Relaxed structures: Li2Ba2Cd3Sn3

Biaxial strain was applied to Li2Ba2Cd3Sn3 in the (100) plane. Positive strain is tensile. Indices refer to the conventional cell of the ordered crystal (Cm). On the tetragonal axes of the simpler crystal in which Cd and Sn aren't told apart, (100) is of the type {001}. The atoms and the rest of the lattice relaxed, so that the only stress is the imposed one.

Li2Ba2Cd3Sn3 (Cm), -0.75% biaxial strain in the (100) plane, relaxed in PBEsol (VASP) (doubtful: the k-mesh, or the interpolation on it, may be too coarse):
{"group": "Cm", "cell": {"a": 12.913, "b": 4.727, "c": 9.394, "beta": 111.6}, "sites": [["Ba", "2a", 0.4783, 0.5, 0.9844], ["Ba", "2a", 0.4896, 0.5, 0.5001], ["Cd", "2a", 0.0915, 0.5, 0.7965], ["Cd", "2a", 0.2378, 0.5, 0.1234], ["Cd", "2a", 0.2388, 0, 0.3632], ["Li", "2a", 0.3605, 0, 0.6829], ["Li", "2a", 0.3626, 0, 0.1819], ["Sn", "2a", 0.0866, 0.5, 0.2906], ["Sn", "2a", 0.2377, 0, 0.8773], ["Sn", "2a", 0.24, 0.5, 0.6115]]}

Li2Ba2Cd3Sn3 (Cm), -1.5% biaxial strain in the (100) plane, relaxed in PBEsol (VASP) (doubtful: the k-mesh, or the interpolation on it, may be too coarse):
{"group": "Cm", "cell": {"a": 13.009, "b": 4.691, "c": 9.324, "beta": 111.25}, "sites": [["Ba", "2a", 0.4774, 0.5, 0.9838], ["Ba", "2a", 0.4898, 0.5, 0.5004], ["Cd", "2a", 0.0908, 0.5, 0.7968], ["Cd", "2a", 0.2382, 0, 0.3621], ["Cd", "2a", 0.2384, 0.5, 0.1244], ["Li", "2a", 0.3612, 0, 0.6827], ["Li", "2a", 0.3642, 0, 0.1828], ["Sn", "2a", 0.0861, 0.5, 0.2899], ["Sn", "2a", 0.2377, 0, 0.8779], ["Sn", "2a", 0.2397, 0.5, 0.6108]]}

Li2Ba2Cd3Sn3 (Cm), -2.25% biaxial strain in the (100) plane, relaxed in PBEsol (VASP) (doubtful: the k-mesh, or the interpolation on it, may be too coarse):
{"group": "Cm", "cell": {"a": 13.13, "b": 4.655, "c": 9.253, "beta": 110.94}, "sites": [["Ba", "2a", 0.4765, 0.5, 0.9832], ["Ba", "2a", 0.49, 0.5, 0.5008], ["Cd", "2a", 0.0901, 0.5, 0.7973], ["Cd", "2a", 0.2376, 0, 0.3608], ["Cd", "2a", 0.2389, 0.5, 0.1259], ["Li", "2a", 0.3622, 0, 0.6824], ["Li", "2a", 0.3658, 0, 0.1837], ["Sn", "2a", 0.0855, 0.5, 0.2894], ["Sn", "2a", 0.2377, 0, 0.8779], ["Sn", "2a", 0.2393, 0.5, 0.6103]]}

Li2Ba2Cd3Sn3 (Cm), -2.25% biaxial strain in the (100) plane, other dimensions held, relaxed in PBEsol (VASP) (doubtful: the k-mesh, or the interpolation on it, may be too coarse):
{"group": "Cm", "cell": {"a": 12.795, "b": 4.655, "c": 9.253, "beta": 111.5}, "sites": [["Ba", "2a", 0.4777, 0.5, 0.9839], ["Ba", "2a", 0.4889, 0.5, 0.4998], ["Cd", "2a", 0.0902, 0.5, 0.7962], ["Cd", "2a", 0.2388, 0, 0.363], ["Cd", "2a", 0.239, 0.5, 0.1246], ["Li", "2a", 0.3614, 0, 0.6831], ["Li", "2a", 0.3631, 0, 0.1824], ["Sn", "2a", 0.0851, 0.5, 0.2894], ["Sn", "2a", 0.2384, 0, 0.8778], ["Sn", "2a", 0.2406, 0.5, 0.6115]]}
